Relaxed structures: Nb2CN

Films of Nb2CN with (11-20) faces were cut to different thicknesses. Each has the bulk's composition, and bare surfaces. The in-plane lattice was held at the bulk's, and all atoms relaxed.

The (11-20) surface of Nb2CN (P3m1), 5.0 Å film, relaxed in PBE (VASP):
12
Lattice="5.8248 0 0 0 5.707 0 0 0 16.313" pbc="T T F"
C 0.742 4.807 6.416
N 3.64 0.907 6.476
Nb 5.602 0.832 6.819
Nb 2.716 4.882 6.848
Nb 2.935 1.818 8.157
C 0.935 2.043 8.157
N 3.839 3.628 8.157
Nb 0.035 3.895 8.157
Nb 5.602 0.832 9.494
Nb 2.716 4.882 9.465
N 3.64 0.907 9.837
C 0.742 4.807 9.897

The (11-20) surface of Nb2CN (P3m1), 8.3 Å film, relaxed in PBE (VASP):
20
Lattice="5.8248 0 0 0 5.707 0 0 0 19.626" pbc="T T F"
N 3.674 0.89 6.433
C 0.706 4.806 6.483
Nb 5.646 0.875 6.688
Nb 2.728 4.909 6.814
Nb 2.886 1.764 8.148
C 0.858 1.994 8.083
N 3.701 3.704 8.142
Nb 5.735 3.846 8.14
N 3.734 0.949 9.813
Nb 5.808 0.994 9.813
C 0.754 4.778 9.813
Nb 2.782 4.776 9.813
Nb 2.886 1.764 11.478
C 0.858 1.994 11.543
N 3.701 3.704 11.484
Nb 5.735 3.846 11.486
Nb 2.728 4.909 12.812
Nb 5.646 0.875 12.938
C 0.706 4.806 13.143
N 3.674 0.89 13.193
